Relaxed structures: Sn

Biaxial strain was applied to pure Sn in the (110) plane. Positive strain is tensile. The atoms and the rest of the lattice relaxed, so that the only stress is the imposed one.

Sn (I41/amd), relaxed in PBEsol+D3(BJ) (VASP):
{"group": "I4_1/amd", "origin": 2, "cell": {"a": 5.749, "c": 3.123}, "sites": [["Sn", "4b", 0, 0.25, 0.375]]}

Sn (I41/amd), relaxed in r2SCAN+rVV10 (our DFT code):
{"group": "I4_1/amd", "origin": 2, "cell": {"a": 5.835, "c": 3.184}, "sites": [["Sn", "4a", 0, 0.25, 0.875]]}

Sn (I41/amd), -2% biaxial strain in the (110) plane, relaxed in r2SCAN (our DFT code):
{"group": "Fddd", "origin": 2, "cell": {"a": 3.142, "b": 8.129, "c": 8.418}, "sites": [["Sn", "8b", 0.125, 0.125, 0.625]]}

Sn (I41/amd), -2% biaxial strain in the (110) plane, relaxed in PBEsol (our DFT code):
{"group": "Fddd", "origin": 2, "cell": {"a": 3.103, "b": 8.073, "c": 8.383}, "sites": [["Sn", "8b", 0.125, 0.125, 0.625]]}

Sn (I41/amd), -2% biaxial strain in the (110) plane, relaxed in PBEsol+D3(BJ) (VASP):
{"group": "Fddd", "origin": 2, "cell": {"a": 3.06, "b": 7.967, "c": 8.275}, "sites": [["Sn", "8b", 0.125, 0.125, 0.625]]}

Sn (I41/amd), -2% biaxial strain in the (110) plane, relaxed in HSE06 (our DFT code):
{"group": "Fddd", "origin": 2, "cell": {"a": 3.108, "b": 8.139, "c": 8.43}, "sites": [["Sn", "8b", 0.125, 0.125, 0.625]]}

Sn (I41/amd), -2% biaxial strain in the (110) plane, relaxed in LDA (SIESTA):
{"group": "Fddd", "origin": 2, "cell": {"a": 3.097, "b": 8.054, "c": 8.36}, "sites": [["Sn", "8b", 0.125, 0.125, 0.625]]}

Sn (I41/amd), -1% biaxial strain in the (110) plane, relaxed in r2SCAN (our DFT code):
{"group": "Fddd", "origin": 2, "cell": {"a": 3.174, "b": 8.212, "c": 8.354}, "sites": [["Sn", "8b", 0.125, 0.125, 0.625]]}

Sn (I41/amd), -1% biaxial strain in the (110) plane, relaxed in PBEsol (our DFT code):
{"group": "Fddd", "origin": 2, "cell": {"a": 3.135, "b": 8.155, "c": 8.302}, "sites": [["Sn", "8b", 0.125, 0.125, 0.625]]}

Sn (I41/amd), -1% biaxial strain in the (110) plane, relaxed in PBEsol+D3(BJ) (VASP):
{"group": "Fddd", "origin": 2, "cell": {"a": 3.091, "b": 8.048, "c": 8.194}, "sites": [["Sn", "8b", 0.125, 0.125, 0.625]]}

Sn (I41/amd), -1% biaxial strain in the (110) plane, relaxed in r2SCAN+rVV10 (our DFT code):
{"group": "Fddd", "origin": 2, "cell": {"a": 3.152, "b": 8.17, "c": 8.308}, "sites": [["Sn", "8b", 0.125, 0.125, 0.625]]}

Sn (I41/amd), -1% biaxial strain in the (110) plane, relaxed in HSE06 (our DFT code):
{"group": "Fddd", "origin": 2, "cell": {"a": 3.14, "b": 8.222, "c": 8.372}, "sites": [["Sn", "8b", 0.125, 0.125, 0.625]]}

Sn (I41/amd), -1% biaxial strain in the (110) plane, relaxed in LDA (SIESTA):
{"group": "Fddd", "origin": 2, "cell": {"a": 3.129, "b": 8.136, "c": 8.282}, "sites": [["Sn", "8b", 0.125, 0.125, 0.625]]}

Sn (I41/amd), +1% biaxial strain in the (110) plane, relaxed in r2SCAN (our DFT code):
{"group": "Fddd", "origin": 2, "cell": {"a": 3.238, "b": 8.244, "c": 8.378}, "sites": [["Sn", "8a", 0.125, 0.125, 0.125]]}

Sn (I41/amd), +1% biaxial strain in the (110) plane, relaxed in PBEsol+D3(BJ) (VASP):
{"group": "Fddd", "origin": 2, "cell": {"a": 3.154, "b": 8.071, "c": 8.211}, "sites": [["Sn", "8a", 0.125, 0.125, 0.125]]}

Sn (I41/amd), +1% biaxial strain in the (110) plane, relaxed in HSE06 (our DFT code):
{"group": "Fddd", "origin": 2, "cell": {"a": 3.203, "b": 8.245, "c": 8.388}, "sites": [["Sn", "8a", 0.125, 0.125, 0.125]]}

Sn (I41/amd), +1% biaxial strain in the (110) plane, relaxed in LDA (SIESTA):
{"group": "Fddd", "origin": 2, "cell": {"a": 3.192, "b": 8.158, "c": 8.3}, "sites": [["Sn", "8a", 0.125, 0.125, 0.125]]}

Sn (I41/amd), +2% biaxial strain in the (110) plane, relaxed in r2SCAN (our DFT code):
{"group": "Fddd", "origin": 2, "cell": {"a": 3.27, "b": 8.198, "c": 8.46}, "sites": [["Sn", "8a", 0.125, 0.125, 0.125]]}

Sn (I41/amd), +2% biaxial strain in the (110) plane, relaxed in PBEsol (our DFT code):
{"group": "Fddd", "origin": 2, "cell": {"a": 3.23, "b": 8.12, "c": 8.403}, "sites": [["Sn", "8a", 0.125, 0.125, 0.125]]}

Sn (I41/amd), +2% biaxial strain in the (110) plane, relaxed in PBEsol+D3(BJ) (VASP):
{"group": "Fddd", "origin": 2, "cell": {"a": 3.185, "b": 8.016, "c": 8.292}, "sites": [["Sn", "8a", 0.125, 0.125, 0.125]]}

Sn (I41/amd), +2% biaxial strain in the (110) plane, relaxed in HSE06 (our DFT code):
{"group": "Fddd", "origin": 2, "cell": {"a": 3.235, "b": 8.194, "c": 8.471}, "sites": [["Sn", "8a", 0.125, 0.125, 0.125]]}

Sn (I41/amd), +2% biaxial strain in the (110) plane, relaxed in LDA (SIESTA):
{"group": "Fddd", "origin": 2, "cell": {"a": 3.224, "b": 8.102, "c": 8.382}, "sites": [["Sn", "8a", 0.125, 0.125, 0.125]]}

Sn (I41/amd), +2% biaxial strain in the (110) plane, other dimensions held, relaxed in r2SCAN (our DFT code):
{"group": "Fddd", "origin": 2, "cell": {"a": 3.27, "b": 8.295, "c": 8.46}, "sites": [["Sn", "8a", 0.125, 0.125, 0.125]]}

Sn (I41/amd), +2% biaxial strain in the (110) plane, other dimensions held, relaxed in PBEsol (our DFT code):
{"group": "Fddd", "origin": 2, "cell": {"a": 3.23, "b": 8.238, "c": 8.403}, "sites": [["Sn", "8a", 0.125, 0.125, 0.125]]}

Sn (I41/amd), +2% biaxial strain in the (110) plane, other dimensions held, relaxed in PBEsol+D3(BJ) (VASP):
{"group": "Fddd", "origin": 2, "cell": {"a": 3.185, "b": 8.13, "c": 8.292}, "sites": [["Sn", "8a", 0.125, 0.125, 0.125]]}

Sn (I41/amd), +2% biaxial strain in the (110) plane, other dimensions held, relaxed in HSE06 (our DFT code):
{"group": "Fddd", "origin": 2, "cell": {"a": 3.235, "b": 8.305, "c": 8.471}, "sites": [["Sn", "8a", 0.125, 0.125, 0.125]]}

Sn (I41/amd), +2% biaxial strain in the (110) plane, other dimensions held, relaxed in LDA (SIESTA):
{"group": "Fddd", "origin": 2, "cell": {"a": 3.224, "b": 8.218, "c": 8.382}, "sites": [["Sn", "8a", 0.125, 0.125, 0.125]]}
